Relaxed structures: Mg3Rh3Bi

One point defect at a time was put into Mg3Rh3Bi: Bi-on-Mg antisite; Bi vacancy. The perfect cell has 28 atoms. Its lattice was held, and the atoms relaxed.

A neutral Bi-on-Mg antisite in Mg3Rh3Bi (R-3m), 28-atom cell, relaxed in r2SCAN:
{"group": "C2/m", "cell": {"a": 15.308, "b": 8.909, "c": 8.856, "beta": 124.86}, "sites": [["Bi", "2b", 0, 0.5, 0], ["Bi", "2c", 0, 0, 0.5], ["Bi", "2d", 0, 0.5, 0.5], ["Bi", "4i", 0.2386, 0, 0.2482], ["Mg", "2a", 0, 0, 0], ["Mg", "4e", 0.25, 0.25, 0], ["Mg", "4f", 0.25, 0.25, 0.5], ["Mg", "4i", 0.2498, 0, 0.7484], ["Mg", "8j", 0.0016, 0.2456, 0.2495], ["Rh", "4i", 0.1249, 0, 0.8733], ["Rh", "4i", 0.1263, 0.5, 0.375], ["Rh", "8j", 0.1234, 0.2527, 0.1217], ["Rh", "8j", 0.1281, 0.2508, 0.631]]}

A neutral Bi-on-Mg antisite in Mg3Rh3Bi (R-3m), 28-atom cell, relaxed in PBEsol:
{"group": "C2/m", "cell": {"a": 15.29, "b": 8.87, "c": 8.838, "beta": 125.02}, "sites": [["Bi", "2b", 0, 0.5, 0], ["Bi", "2c", 0, 0, 0.5], ["Bi", "2d", 0, 0.5, 0.5], ["Bi", "4i", 0.2395, 0, 0.2482], ["Mg", "2a", 0, 0, 0], ["Mg", "4e", 0.25, 0.25, 0], ["Mg", "4f", 0.25, 0.25, 0.5], ["Mg", "4i", 0.2499, 0, 0.7487], ["Mg", "8j", 0.0019, 0.245, 0.2495], ["Rh", "4i", 0.125, 0, 0.8735], ["Rh", "4i", 0.1259, 0.5, 0.3745], ["Rh", "8j", 0.1237, 0.2528, 0.122], ["Rh", "8j", 0.1276, 0.2504, 0.6304]]}

A neutral Bi vacancy in Mg3Rh3Bi (R-3m), 28-atom cell, relaxed in r2SCAN:
{"group": "R-3m", "cell": {"a": 8.909, "c": 21.627}, "sites": [["Bi", "3a", 0, 0, 0], ["Bi", "6c", 0, 0, 0.2518], ["Mg", "9d", 0, 0.5, 0.5], ["Mg", "9e", 0, 0.5, 0], ["Mg", "18h", 0.0239, 0.5119, 0.2478], ["Rh", "18h", 0.0023, 0.5011, 0.6259], ["Rh", "18h", 0.0059, 0.5029, 0.8742]]}

A neutral Bi vacancy in Mg3Rh3Bi (R-3m), 28-atom cell, relaxed in PBEsol:
{"group": "R-3m", "cell": {"a": 8.87, "c": 21.61}, "sites": [["Bi", "3a", 0, 0, 0], ["Bi", "6c", 0, 0, 0.2515], ["Mg", "9d", 0, 0.5, 0.5], ["Mg", "9e", 0, 0.5, 0], ["Mg", "18h", 0.0246, 0.5123, 0.248], ["Rh", "18h", 0.0024, 0.5012, 0.6258], ["Rh", "18h", 0.0058, 0.5029, 0.8741]]}
